Computed properties of Zr2O3S (Pmm2)

Zr2O3S was built from Zr2O3Se (Pmm2; itself made from ZrO2 by substitution) by replacing Se by S.

Method
PBE: plane-wave DFT (VASP), gave the structure
HSE06@PBE: hybrid DFT (GPAW), at the PBE geometry
SevenNet-0+D3(BJ): machine-learned potential, relaxed for itself

Computing times, on virtual CPUs of a shared server
Method | k-points | One run
PBE (VASP) | 7×4×4 | not given
HSE06@PBE (GPAW) | 4×2×2 | 4 min on 4 CPUs
SevenNet-0+D3(BJ) | n/a | under 1 s on 1 CPU
One run is the wall time to compute the 12-atom cell from scratch, at fixed geometry with those k-points, plus any analysis of its bands, orbitals and charges, which differs between methods.

The formation energy's elemental references include the S8 molecule.

Properties
Property | Method and value
Band gap (eV) | PBE gives 1.84, HSE06@PBE gives 3.31
Formation energy (eV/atom) | PBE gives −2.825, SevenNet-0+D3(BJ) gives −2.829
Volume per atom (Å³) | PBE gives 16.95, SevenNet-0+D3(BJ) gives 15.78
Bulk modulus (GPa) | SevenNet-0+D3(BJ) gives 68
Harmonic-mean electron mass (m_e) | PBE gives 0.667

In PBE the gap is indirect; the valence edge is mainly O p and S p; the conduction edge is mainly Zr d.

Stability
At 0 K, SevenNet-0+D3(BJ) finds no imaginary vibration in a supercell of 48 atoms.

Structure
data_Zr2O3S
_symmetry_space_group_name_H-M 'Pmm2'
_symmetry_Int_Tables_number 25
_cell_length_a 3.957
_cell_length_b 7.246
_cell_length_c 7.093
_cell_angle_alpha 90
_cell_angle_beta 90
_cell_angle_gamma 90
loop_
_atom_site_label
_atom_site_fract_x
_atom_site_fract_y
_atom_site_fract_z
O1 0 0.2939 0.3486
O2 0 0.2782 0.9263
O3 0.5 0.5 0.5834
O4 0.5 0.5 0.1935
S1 0.5 0 0.6587
S2 0.5 0 0.1573
Zr1 0 0 0.9244
Zr2 0.5 0.2804 0.423
Zr3 0 0.5 0.0868